HfAuIn (F-43m)

HfAuIn was derived from TiAuIn (F-43m) by replacing Ti by Hf.

How was it computed?
VASP relaxed the cell in r2SCAN, with PBE PAW potentials (In_d, Hf_pv, Au), a 450 eV cutoff, Gaussian smearing of 0.02 eV. That geometry also served for G0W0@r2SCAN (VASP).

Computing times, on virtual CPUs of a shared Intel Xeon server
Method | k-points | One run
r2SCAN (VASP) | 8×8×8 | not given
MS0 (VASP) | 8×8×8 | not given
SCAN (GPAW) | 8×8×8 | 75 s on 2 CPUs
HSE06 (VASP) | 5×5×5 | not given
MN12-SX (VASP) | 5×5×5 | not given
G0W0@r2SCAN (VASP) | 6×6×6 | not given
evGW0@r2SCAN (VASP) | 4×4×4 | not given
RPA@r2SCAN (VASP) | n/a | not given
One run is the wall time to compute the 3-atom cell from scratch, at fixed geometry with those k-points, plus any analysis of its bands, orbitals and charges, which differs between methods. The RPA's time for a cell covers about twenty starts of its program, on the primitive cell and several k-meshes, which count as one run.

The G0W0@r2SCAN gap is rough, as its basis and k-mesh aren't fully converged. A mobility here is the drift mobility that phonons alone allow, with no impurities, defects or alloy disorder; a Hall mobility can be 0.6 to 2 times that. It is from the Boltzmann equation at the r2SCAN geometry, with bands fitted to a separate HSE06 run and spin–orbit coupling added. The phonons and couplings are PBEsol's, as the program for them takes no meta-GGA. The phonons are adjusted to match the speeds of sound and zone-centre vibrations of r2SCAN (VASP), and PBEsol's permittivity is lowered by a rule tuned to measured ones. In tests with r2SCAN the mobility was 0.7 to 1.2 times the highest measured one for the purest crystals (Si, Ge, GaAs and InP). Across 33 crystals this ratio was typically 1.3, as it was with PBEsol, and between 0.8 and 5 in four cases out of five. A change of under about 10% can be numerical.

Where are the atoms?
{"space_group": "F-43m (No. 216)", "abc_angstrom": [6.422, 6.422, 6.422], "angles": [90, 90, 90], "sites": [["Hf", "4a", 0, 0, 0], ["In", "4b", 0, 0, 0.5], ["Au", "4c", 0.25, 0.25, 0.25]]}

What does the calculation predict?
Property | r2SCAN | G0W0@r2SCAN
Band gap (eV) | 0.50 | 0.61
Formation energy (eV/atom) | −0.520 | n/a
Volume per atom (Å³) | 22.07 | n/a
Electron mobility at 300 K (mean over directions), in cm²/(V s) | 428 | n/a

In r2SCAN the gap is indirect; the valence edge is mainly Hf d and Au p; the conduction edge is mainly Hf d and Au d. The self-consistent evGW0@r2SCAN in the program VASP gives a band gap of 0.61 eV. Local-orbital PBEsol in the program SIESTA disagrees on the formation energy, giving −0.387 eV/atom.

What is known of its stability?
At 0 K, r2SCAN finds no imaginary vibration at the zone centre. The RPA's numerical error is about 5 meV per atom in a crystal with a clear gap and 15 in one without, or at times three times that, so it doesn't resolve smaller differences. In RPA@r2SCAN (VASP), at the r2SCAN geometry, this crystal's formation energy from the elements is −0.405 eV/atom.